Relaxed structures: NbWO4

Biaxial strain was applied to NbWO4 in the (0001) plane. Positive strain is tensile. The atoms and the rest of the lattice relaxed, so that the only stress is the imposed one.

NbWO4 (P-6m2), +0.5% biaxial strain in the (0001) plane, relaxed in PBE+D3(BJ):
{"group": "P-6m2", "cell": {"a": 2.906, "c": 9.837}, "sites": [["Nb", "1b", 0, 0, 0.5], ["O", "2g", 0, 0, 0.1227], ["O", "2i", "2/3", "1/3", 0.3786], ["W", "1e", "2/3", "1/3", 0]]}

NbWO4 (P-6m2), +1% biaxial strain in the (0001) plane, relaxed in PBE+D3(BJ):
{"group": "P-6m2", "cell": {"a": 2.92, "c": 9.815}, "sites": [["Nb", "1b", 0, 0, 0.5], ["O", "2g", 0, 0, 0.1226], ["O", "2i", "2/3", "1/3", 0.3788], ["W", "1e", "2/3", "1/3", 0]]}

NbWO4 (P-6m2), +1.5% biaxial strain in the (0001) plane, relaxed in PBE+D3(BJ):
{"group": "P-6m2", "cell": {"a": 2.935, "c": 9.794}, "sites": [["Nb", "1b", 0, 0, 0.5], ["O", "2g", 0, 0, 0.1225], ["O", "2i", "2/3", "1/3", 0.3789], ["W", "1e", "2/3", "1/3", 0]]}

NbWO4 (P-6m2), +1.5% biaxial strain in the (0001) plane, other dimensions held, relaxed in PBE+D3(BJ):
{"group": "P-6m2", "cell": {"a": 2.935, "c": 9.858}, "sites": [["Nb", "1b", 0, 0, 0.5], ["O", "2g", 0, 0, 0.1218], ["O", "2i", "2/3", "1/3", 0.3796], ["W", "1e", "2/3", "1/3", 0]]}
